Relaxed structures: PbO2

In PbO2, one Pb atom in 16 was replaced by Er or Lu. All runs used one cell of 48 atoms, in which the atoms and the lattice relaxed.

Er substituting for Pb in PbO2 (Pbcn), 1 in 16, spin-polarized, relaxed in PBEsol:
{"group": "C2", "cell": {"a": 14.894, "b": 11.806, "c": 10.173, "beta": 132.73}, "sites": [["Er", "2a", 0, 0.4718, 0], ["O", "4c", 0.0878, 0.3303, 0.2002], ["O", "4c", 0.0886, 0.5746, 0.2322], ["O", "4c", 0.0898, 0.831, 0.7083], ["O", "4c", 0.09, 0.0799, 0.2204], ["O", "4c", 0.0909, 0.3307, 0.7101], ["O", "4c", 0.0913, 0.0812, 0.7237], ["O", "4c", 0.0916, 0.8288, 0.2092], ["O", "4c", 0.0925, 0.5809, 0.7232], ["O", "4c", 0.1526, 0.6651, 0.027], ["O", "4c", 0.1591, 0.4184, 0.5419], ["O", "4c", 0.1592, 0.1703, 0.5258], ["O", "4c", 0.1593, 0.9209, 0.5417], ["O", "4c", 0.1598, 0.9192, 0.042], ["O", "4c", 0.1599, 0.4224, 0.0459], ["O", "4c", 0.1603, 0.671, 0.5314], ["O", "4c", 0.1614, 0.1727, 0.0247], ["Pb", "2a", 0, 0.964, 0], ["Pb", "2b", 0, 0.467, 0.5], ["Pb", "2b", 0, 0.9684, 0.5], ["Pb", "4c", 0.0012, 0.2174, 0.2499], ["Pb", "4c", 0.0018, 0.716, 0.2539], ["Pb", "4c", 0.2488, 0.0338, 0.4958], ["Pb", "4c", 0.2494, 0.2819, 0.751], ["Pb", "4c", 0.2497, 0.7846, 0.7511], ["Pb", "4c", 0.2498, 0.5332, 0.0004]]}

Lu substituting for Pb in PbO2 (Pbcn), 1 in 16, spin-polarized, relaxed in PBEsol:
{"group": "C2", "cell": {"a": 14.894, "b": 11.825, "c": 10.175, "beta": 132.78}, "sites": [["Lu", "2a", 0, 0.4818, 0], ["O", "4c", 0.0822, 0.3308, 0.1923], ["O", "4c", 0.0881, 0.0802, 0.2179], ["O", "4c", 0.0893, 0.8311, 0.7087], ["O", "4c", 0.0909, 0.5788, 0.722], ["O", "4c", 0.0915, 0.8294, 0.2109], ["O", "4c", 0.0921, 0.0801, 0.7238], ["O", "4c", 0.0928, 0.3296, 0.7107], ["O", "4c", 0.0945, 0.579, 0.2387], ["O", "4c", 0.1497, 0.6635, 0.0249], ["O", "4c", 0.157, 0.1703, 0.523], ["O", "4c", 0.158, 0.4223, 0.0428], ["O", "4c", 0.1584, 0.4163, 0.5383], ["O", "4c", 0.1612, 0.9192, 0.0457], ["O", "4c", 0.1614, 0.9215, 0.5446], ["O", "4c", 0.1631, 0.1719, 0.0246], ["O", "4c", 0.1633, 0.6727, 0.5376], ["Pb", "2a", 0, 0.9628, 0], ["Pb", "2b", 0, 0.4646, 0.5], ["Pb", "2b", 0, 0.9676, 0.5], ["Pb", "4c", 0.001, 0.2169, 0.7515], ["Pb", "4c", 0.0038, 0.715, 0.2585], ["Pb", "4c", 0.2472, 0.035, 0.4919], ["Pb", "4c", 0.248, 0.2867, 0.2441], ["Pb", "4c", 0.2488, 0.7797, 0.2487], ["Pb", "4c", 0.249, 0.5316, 0.9999]]}

Lu substituting for Pb in PbO2 (Pbcn), 1 in 16, spin-polarized, relaxed in r2SCAN:
{"group": "C2", "cell": {"a": 14.894, "b": 11.927, "c": 10.091, "beta": 132.58}, "sites": [["Lu", "2a", 0, 0.266, 0], ["O", "4c", 0.071, 0.4284, 0.9743], ["O", "4c", 0.0835, 0.674, 0.9507], ["O", "4c", 0.0858, 0.9212, 0.4661], ["O", "4c", 0.0877, 0.1734, 0.4565], ["O", "4c", 0.09, 0.9237, 0.9716], ["O", "4c", 0.0914, 0.4238, 0.475], ["O", "4c", 0.0915, 0.6729, 0.4601], ["O", "4c", 0.0947, 0.1728, 0.9473], ["O", "4c", 0.151, 0.0827, 0.2777], ["O", "4c", 0.1586, 0.5755, 0.7959], ["O", "4c", 0.159, 0.3318, 0.7801], ["O", "4c", 0.1607, 0.3239, 0.2753], ["O", "4c", 0.1638, 0.8252, 0.7789], ["O", "4c", 0.1639, 0.8266, 0.2766], ["O", "4c", 0.1666, 0.5758, 0.3071], ["O", "4c", 0.1688, 0.0726, 0.795], ["Pb", "2a", 0, 0.7908, 0], ["Pb", "2b", 0, 0.2887, 0.5], ["Pb", "2b", 0, 0.785, 0.5], ["Pb", "4c", 0.0036, 0.5373, 0.2548], ["Pb", "4c", 0.0057, 0.0374, 0.7502], ["Pb", "4c", 0.2458, 0.7129, 0.0029], ["Pb", "4c", 0.2477, 0.216, 0.4974], ["Pb", "4c", 0.2484, 0.9677, 0.2483], ["Pb", "4c", 0.2496, 0.4591, 0.2571]]}

Lu substituting for Pb in PbO2 (Pbcn), 1 in 16, spin-polarized, relaxed in HSE06:
{"group": "C2", "cell": {"a": 14.755, "b": 11.963, "c": 9.977, "beta": 132.31}, "sites": [["Lu", "2a", 0, 0.2686, 0], ["O", "4c", 0.0684, 0.4333, 0.9749], ["O", "4c", 0.0822, 0.6772, 0.9477], ["O", "4c", 0.084, 0.9241, 0.4653], ["O", "4c", 0.086, 0.1762, 0.4531], ["O", "4c", 0.0889, 0.9265, 0.972], ["O", "4c", 0.0898, 0.4267, 0.4747], ["O", "4c", 0.0899, 0.6758, 0.4572], ["O", "4c", 0.0946, 0.1731, 0.9462], ["O", "4c", 0.1543, 0.079, 0.2837], ["O", "4c", 0.1597, 0.5716, 0.7993], ["O", "4c", 0.1609, 0.3279, 0.7795], ["O", "4c", 0.1632, 0.323, 0.2788], ["O", "4c", 0.1644, 0.8243, 0.2764], ["O", "4c", 0.1649, 0.8223, 0.7786], ["O", "4c", 0.1677, 0.5744, 0.3085], ["O", "4c", 0.1704, 0.0694, 0.7973], ["Pb", "2a", 0, 0.7931, 0], ["Pb", "2b", 0, 0.2907, 0.5], ["Pb", "2b", 0, 0.7873, 0.5], ["Pb", "4c", 0.0045, 0.54, 0.2558], ["Pb", "4c", 0.0057, 0.039, 0.7501], ["Pb", "4c", 0.2455, 0.7105, 0.0027], ["Pb", "4c", 0.2478, 0.2141, 0.4978], ["Pb", "4c", 0.2486, 0.9649, 0.2486], ["Pb", "4c", 0.25, 0.9569, 0.7417]]}

Lu substituting for Pb in PbO2 (Pbcn), 1 in 16, spin-polarized, relaxed in r2SCANh:
{"group": "C2", "cell": {"a": 14.784, "b": 11.894, "c": 10.014, "beta": 132.5}, "sites": [["Lu", "2a", 0, 0.2661, 0], ["O", "4c", 0.0694, 0.4306, 0.9746], ["O", "4c", 0.0827, 0.6753, 0.9492], ["O", "4c", 0.085, 0.9222, 0.4655], ["O", "4c", 0.0869, 0.1745, 0.4551], ["O", "4c", 0.0897, 0.9247, 0.9717], ["O", "4c", 0.091, 0.4249, 0.4751], ["O", "4c", 0.0911, 0.6739, 0.4594], ["O", "4c", 0.0953, 0.1725, 0.9472], ["O", "4c", 0.152, 0.0813, 0.2798], ["O", "4c", 0.1587, 0.5739, 0.797], ["O", "4c", 0.1596, 0.3305, 0.7799], ["O", "4c", 0.1618, 0.3239, 0.2771], ["O", "4c", 0.1641, 0.8241, 0.7787], ["O", "4c", 0.1642, 0.8257, 0.2764], ["O", "4c", 0.1671, 0.5755, 0.3078], ["O", "4c", 0.1698, 0.0712, 0.7961], ["Pb", "2a", 0, 0.7917, 0], ["Pb", "2b", 0, 0.2894, 0.5], ["Pb", "2b", 0, 0.7855, 0.5], ["Pb", "4c", 0.0042, 0.5381, 0.2554], ["Pb", "4c", 0.006, 0.0378, 0.7501], ["Pb", "4c", 0.2454, 0.7123, 0.0029], ["Pb", "4c", 0.2477, 0.2156, 0.4976], ["Pb", "4c", 0.2484, 0.9671, 0.2483], ["Pb", "4c", 0.2497, 0.4582, 0.2577]]}
